Relaxed structures: GeSi7

Biaxial strain was applied to GeSi7 in the (0001) plane. Positive strain is tensile. Indices refer to the conventional cell of the ordered crystal (R3). On the cubic axes of the simpler crystal in which Si and Ge aren't told apart, (0001) is of the type {111}. The atoms and the rest of the lattice relaxed, so that the only stress is the imposed one.

GeSi7 (R3), +0.8% biaxial strain in the (0001) plane, relaxed in PBEsol:
{"group": "R3", "cell": {"a": 9.47, "c": 5.715}, "sites": [["Ge", "3a", 0, 0, 0.2918], ["Si", "3a", 0, 0, 0.7124], ["Si", "9b", 0.0288, 0.765, 0.7659], ["Si", "9b", 0.0981, 0.3965, 0.8994]]}

GeSi7 (R3), +1.6% biaxial strain in the (0001) plane, relaxed in PBEsol:
{"group": "R3", "cell": {"a": 9.545, "c": 5.689}, "sites": [["Ge", "3a", 0, 0, 0.2903], ["Si", "3a", 0, 0, 0.7135], ["Si", "9b", 0.0298, 0.7659, 0.7653], ["Si", "9b", 0.0989, 0.3964, 0.9001]]}

GeSi7 (R3), +2.4% biaxial strain in the (0001) plane, relaxed in PBEsol:
{"group": "R3", "cell": {"a": 9.62, "c": 5.661}, "sites": [["Ge", "3a", 0, 0, 0.2887], ["Si", "3a", 0, 0, 0.7147], ["Si", "9b", 0.0309, 0.7668, 0.7645], ["Si", "9b", 0.0996, 0.3962, 0.901]]}

GeSi7 (R3), +2.4% biaxial strain in the (0001) plane, other dimensions held, relaxed in PBEsol:
{"group": "R3", "cell": {"a": 9.62, "c": 5.739}, "sites": [["Ge", "3a", 0, 0, 0.2919], ["Si", "3a", 0, 0, 0.7118], ["Si", "9b", 0.0308, 0.7663, 0.7662], ["Si", "9b", 0.0989, 0.3961, 0.8992]]}
